Relaxed structures: MgCdZn2S4

Biaxial strain was applied to MgCdZn2S4 in the (001) plane. Positive strain is tensile. The atoms and the rest of the lattice relaxed, so that the only stress is the imposed one.

MgCdZn2S4 (P-42m), relaxed in HSE06 (our DFT code):
{"group": "P-42m", "cell": {"a": 5.575, "c": 5.645}, "sites": [["Cd", "1d", 0.5, 0.5, 0], ["Mg", "1a", 0, 0, 0], ["S", "4n", 0.2437, 0.2437, 0.7324], ["Zn", "2f", 0, 0.5, 0.5]]}

MgCdZn2S4 (P-42m), relaxed in PBEsol+D3(BJ) (GPAW):
{"group": "P-42m", "cell": {"a": 5.454, "c": 5.568}, "sites": [["Cd", "1d", 0.5, 0.5, 0], ["Mg", "1a", 0, 0, 0], ["S", "4n", 0.2446, 0.2446, 0.7301], ["Zn", "2f", 0, 0.5, 0.5]]}

MgCdZn2S4 (P-42m), relaxed in mBEEF (VASP):
{"group": "P-42m", "cell": {"a": 5.581, "c": 5.611}, "sites": [["Cd", "1d", 0.5, 0.5, 0], ["Mg", "1a", 0, 0, 0], ["S", "4n", 0.2428, 0.2428, 0.733], ["Zn", "2f", 0, 0.5, 0.5]]}

MgCdZn2S4 (P-42m), relaxed in LDA (SIESTA):
{"group": "P-42m", "cell": {"a": 5.459, "c": 5.551}, "sites": [["Cd", "1d", 0.5, 0.5, 0], ["Mg", "1a", 0, 0, 0], ["S", "4n", 0.2456, 0.2456, 0.7288], ["Zn", "2f", 0, 0.5, 0.5]]}

MgCdZn2S4 (P-42m), -2% biaxial strain in the (001) plane, relaxed in HSE06 (our DFT code):
{"group": "P-42m", "cell": {"a": 5.464, "c": 5.782}, "sites": [["Cd", "1d", 0.5, 0.5, 0], ["Mg", "1a", 0, 0, 0], ["S", "4n", 0.2434, 0.2434, 0.7326], ["Zn", "2f", 0, 0.5, 0.5]]}

MgCdZn2S4 (P-42m), -2% biaxial strain in the (001) plane, relaxed in PBEsol (our DFT code):
{"group": "P-42m", "cell": {"a": 5.401, "c": 5.752}, "sites": [["Cd", "1d", 0.5, 0.5, 0], ["Mg", "1a", 0, 0, 0], ["S", "4n", 0.2444, 0.2444, 0.7301], ["Zn", "2f", 0, 0.5, 0.5]]}

MgCdZn2S4 (P-42m), -2% biaxial strain in the (001) plane, relaxed in r2SCAN (our DFT code):
{"group": "P-42m", "cell": {"a": 5.438, "c": 5.774}, "sites": [["Cd", "1d", 0.5, 0.5, 0], ["Mg", "1a", 0, 0, 0], ["S", "4n", 0.2433, 0.2433, 0.7309], ["Zn", "2f", 0, 0.5, 0.5]]}

MgCdZn2S4 (P-42m), -2% biaxial strain in the (001) plane, relaxed in PBEsol+D3(BJ) (GPAW):
{"group": "P-42m", "cell": {"a": 5.344, "c": 5.712}, "sites": [["Cd", "1d", 0.5, 0.5, 0], ["Mg", "1a", 0, 0, 0], ["S", "4n", 0.2442, 0.2442, 0.7304], ["Zn", "2f", 0, 0.5, 0.5]]}

MgCdZn2S4 (P-42m), -2% biaxial strain in the (001) plane, relaxed in mBEEF (VASP):
{"group": "P-42m", "cell": {"a": 5.469, "c": 5.795}, "sites": [["Cd", "1d", 0.5, 0.5, 0], ["Mg", "1a", 0, 0, 0], ["S", "4n", 0.2425, 0.2425, 0.7329], ["Zn", "2f", 0, 0.5, 0.5]]}

MgCdZn2S4 (P-42m), -2% biaxial strain in the (001) plane, relaxed in LDA (SIESTA):
{"group": "P-42m", "cell": {"a": 5.349, "c": 5.698}, "sites": [["Cd", "1d", 0.5, 0.5, 0], ["Mg", "1a", 0, 0, 0], ["S", "4n", 0.2452, 0.2452, 0.7292], ["Zn", "2f", 0, 0.5, 0.5]]}

MgCdZn2S4 (P-42m), -1% biaxial strain in the (001) plane, relaxed in HSE06 (our DFT code):
{"group": "P-42m", "cell": {"a": 5.52, "c": 5.715}, "sites": [["Cd", "1d", 0.5, 0.5, 0], ["Mg", "1a", 0, 0, 0], ["S", "4n", 0.2436, 0.2436, 0.7325], ["Zn", "2f", 0, 0.5, 0.5]]}

MgCdZn2S4 (P-42m), -1% biaxial strain in the (001) plane, relaxed in PBEsol (our DFT code):
{"group": "P-42m", "cell": {"a": 5.456, "c": 5.683}, "sites": [["Cd", "1d", 0.5, 0.5, 0], ["Mg", "1a", 0, 0, 0], ["S", "4n", 0.2445, 0.2445, 0.73], ["Zn", "2f", 0, 0.5, 0.5]]}

MgCdZn2S4 (P-42m), -1% biaxial strain in the (001) plane, relaxed in r2SCAN (our DFT code):
{"group": "P-42m", "cell": {"a": 5.494, "c": 5.705}, "sites": [["Cd", "1d", 0.5, 0.5, 0], ["Mg", "1a", 0, 0, 0], ["S", "4n", 0.2435, 0.2435, 0.7307], ["Zn", "2f", 0, 0.5, 0.5]]}

MgCdZn2S4 (P-42m), -1% biaxial strain in the (001) plane, relaxed in PBEsol+D3(BJ) (GPAW):
{"group": "P-42m", "cell": {"a": 5.399, "c": 5.641}, "sites": [["Cd", "1d", 0.5, 0.5, 0], ["Mg", "1a", 0, 0, 0], ["S", "4n", 0.2444, 0.2444, 0.7302], ["Zn", "2f", 0, 0.5, 0.5]]}

MgCdZn2S4 (P-42m), -1% biaxial strain in the (001) plane, relaxed in mBEEF (VASP):
{"group": "P-42m", "cell": {"a": 5.524, "c": 5.666}, "sites": [["Cd", "1d", 0.5, 0.5, 0], ["Mg", "1a", 0, 0, 0], ["S", "4n", 0.2426, 0.2426, 0.7328], ["Zn", "2f", 0, 0.5, 0.5]]}

MgCdZn2S4 (P-42m), -1% biaxial strain in the (001) plane, relaxed in LDA (SIESTA):
{"group": "P-42m", "cell": {"a": 5.404, "c": 5.625}, "sites": [["Cd", "1d", 0.5, 0.5, 0], ["Mg", "1a", 0, 0, 0], ["S", "4n", 0.2454, 0.2454, 0.729], ["Zn", "2f", 0, 0.5, 0.5]]}

MgCdZn2S4 (P-42m), +1% biaxial strain in the (001) plane, relaxed in HSE06 (our DFT code):
{"group": "P-42m", "cell": {"a": 5.631, "c": 5.574}, "sites": [["Cd", "1d", 0.5, 0.5, 0], ["Mg", "1a", 0, 0, 0], ["S", "4n", 0.2439, 0.2439, 0.7323], ["Zn", "2f", 0, 0.5, 0.5]]}

MgCdZn2S4 (P-42m), +1% biaxial strain in the (001) plane, relaxed in PBEsol (our DFT code):
{"group": "P-42m", "cell": {"a": 5.566, "c": 5.54}, "sites": [["Cd", "1d", 0.5, 0.5, 0], ["Mg", "1a", 0, 0, 0], ["S", "4n", 0.2449, 0.2449, 0.7297], ["Zn", "2f", 0, 0.5, 0.5]]}

MgCdZn2S4 (P-42m), +1% biaxial strain in the (001) plane, relaxed in r2SCAN (our DFT code):
{"group": "P-42m", "cell": {"a": 5.605, "c": 5.564}, "sites": [["Cd", "1d", 0.5, 0.5, 0], ["Mg", "1a", 0, 0, 0], ["S", "4n", 0.2438, 0.2438, 0.7305], ["Zn", "2f", 0, 0.5, 0.5]]}

MgCdZn2S4 (P-42m), +1% biaxial strain in the (001) plane, relaxed in PBEsol+D3(BJ) (GPAW):
{"group": "P-42m", "cell": {"a": 5.508, "c": 5.494}, "sites": [["Cd", "1d", 0.5, 0.5, 0], ["Mg", "1a", 0, 0, 0], ["S", "4n", 0.2447, 0.2447, 0.7299], ["Zn", "2f", 0, 0.5, 0.5]]}

MgCdZn2S4 (P-42m), +1% biaxial strain in the (001) plane, relaxed in mBEEF (VASP):
{"group": "P-42m", "cell": {"a": 5.636, "c": 5.565}, "sites": [["Cd", "1d", 0.5, 0.5, 0], ["Mg", "1a", 0, 0, 0], ["S", "4n", 0.2429, 0.2429, 0.7331], ["Zn", "2f", 0, 0.5, 0.5]]}

MgCdZn2S4 (P-42m), +1% biaxial strain in the (001) plane, relaxed in LDA (SIESTA):
{"group": "P-42m", "cell": {"a": 5.513, "c": 5.476}, "sites": [["Cd", "1d", 0.5, 0.5, 0], ["Mg", "1a", 0, 0, 0], ["S", "4n", 0.2458, 0.2458, 0.7285], ["Zn", "2f", 0, 0.5, 0.5]]}

MgCdZn2S4 (P-42m), +2% biaxial strain in the (001) plane, relaxed in HSE06 (our DFT code):
{"group": "P-42m", "cell": {"a": 5.687, "c": 5.501}, "sites": [["Cd", "1d", 0.5, 0.5, 0], ["Mg", "1a", 0, 0, 0], ["S", "4n", 0.244, 0.244, 0.7321], ["Zn", "2f", 0, 0.5, 0.5]]}

MgCdZn2S4 (P-42m), +2% biaxial strain in the (001) plane, relaxed in PBEsol (our DFT code):
{"group": "P-42m", "cell": {"a": 5.621, "c": 5.466}, "sites": [["Cd", "1d", 0.5, 0.5, 0], ["Mg", "1a", 0, 0, 0], ["S", "4n", 0.2451, 0.2451, 0.7296], ["Zn", "2f", 0, 0.5, 0.5]]}

MgCdZn2S4 (P-42m), +2% biaxial strain in the (001) plane, relaxed in r2SCAN (our DFT code):
{"group": "P-42m", "cell": {"a": 5.66, "c": 5.49}, "sites": [["Cd", "1d", 0.5, 0.5, 0], ["Mg", "1a", 0, 0, 0], ["S", "4n", 0.2439, 0.2439, 0.7304], ["Zn", "2f", 0, 0.5, 0.5]]}

MgCdZn2S4 (P-42m), +2% biaxial strain in the (001) plane, relaxed in PBEsol+D3(BJ) (GPAW):
{"group": "P-42m", "cell": {"a": 5.563, "c": 5.417}, "sites": [["Cd", "1d", 0.5, 0.5, 0], ["Mg", "1a", 0, 0, 0], ["S", "4n", 0.2449, 0.2449, 0.7298], ["Zn", "2f", 0, 0.5, 0.5]]}

MgCdZn2S4 (P-42m), +2% biaxial strain in the (001) plane, relaxed in mBEEF (VASP):
{"group": "P-42m", "cell": {"a": 5.692, "c": 5.512}, "sites": [["Cd", "1d", 0.5, 0.5, 0], ["Mg", "1a", 0, 0, 0], ["S", "4n", 0.243, 0.243, 0.733], ["Zn", "2f", 0, 0.5, 0.5]]}

MgCdZn2S4 (P-42m), +2% biaxial strain in the (001) plane, relaxed in LDA (SIESTA):
{"group": "P-42m", "cell": {"a": 5.568, "c": 5.399}, "sites": [["Cd", "1d", 0.5, 0.5, 0], ["Mg", "1a", 0, 0, 0], ["S", "4n", 0.246, 0.246, 0.7283], ["Zn", "2f", 0, 0.5, 0.5]]}

MgCdZn2S4 (P-42m), +2% biaxial strain in the (001) plane, other dimensions held, relaxed in HSE06 (our DFT code):
{"group": "P-42m", "cell": {"a": 5.687, "c": 5.645}, "sites": [["Cd", "1d", 0.5, 0.5, 0], ["Mg", "1a", 0, 0, 0], ["S", "4n", 0.2441, 0.2441, 0.7324], ["Zn", "2f", 0, 0.5, 0.5]]}

MgCdZn2S4 (P-42m), +2% biaxial strain in the (001) plane, other dimensions held, relaxed in PBEsol (our DFT code):
{"group": "P-42m", "cell": {"a": 5.621, "c": 5.613}, "sites": [["Cd", "1d", 0.5, 0.5, 0], ["Mg", "1a", 0, 0, 0], ["S", "4n", 0.2452, 0.2452, 0.7298], ["Zn", "2f", 0, 0.5, 0.5]]}

MgCdZn2S4 (P-42m), +2% biaxial strain in the (001) plane, other dimensions held, relaxed in r2SCAN (our DFT code):
{"group": "P-42m", "cell": {"a": 5.66, "c": 5.636}, "sites": [["Cd", "1d", 0.5, 0.5, 0], ["Mg", "1a", 0, 0, 0], ["S", "4n", 0.244, 0.244, 0.7306], ["Zn", "2f", 0, 0.5, 0.5]]}

MgCdZn2S4 (P-42m), +2% biaxial strain in the (001) plane, other dimensions held, relaxed in PBEsol+D3(BJ) (GPAW):
{"group": "P-42m", "cell": {"a": 5.563, "c": 5.568}, "sites": [["Cd", "1d", 0.5, 0.5, 0], ["Mg", "1a", 0, 0, 0], ["S", "4n", 0.2451, 0.2451, 0.73], ["Zn", "2f", 0, 0.5, 0.5]]}

MgCdZn2S4 (P-42m), +2% biaxial strain in the (001) plane, other dimensions held, relaxed in mBEEF (VASP):
{"group": "P-42m", "cell": {"a": 5.692, "c": 5.612}, "sites": [["Cd", "1d", 0.5, 0.5, 0], ["Mg", "1a", 0, 0, 0], ["S", "4n", 0.243, 0.243, 0.7333], ["Zn", "2f", 0, 0.5, 0.5]]}

MgCdZn2S4 (P-42m), +2% biaxial strain in the (001) plane, other dimensions held, relaxed in LDA (SIESTA):
{"group": "P-42m", "cell": {"a": 5.568, "c": 5.551}, "sites": [["Cd", "1d", 0.5, 0.5, 0], ["Mg", "1a", 0, 0, 0], ["S", "4n", 0.2463, 0.2463, 0.7283], ["Zn", "2f", 0, 0.5, 0.5]]}
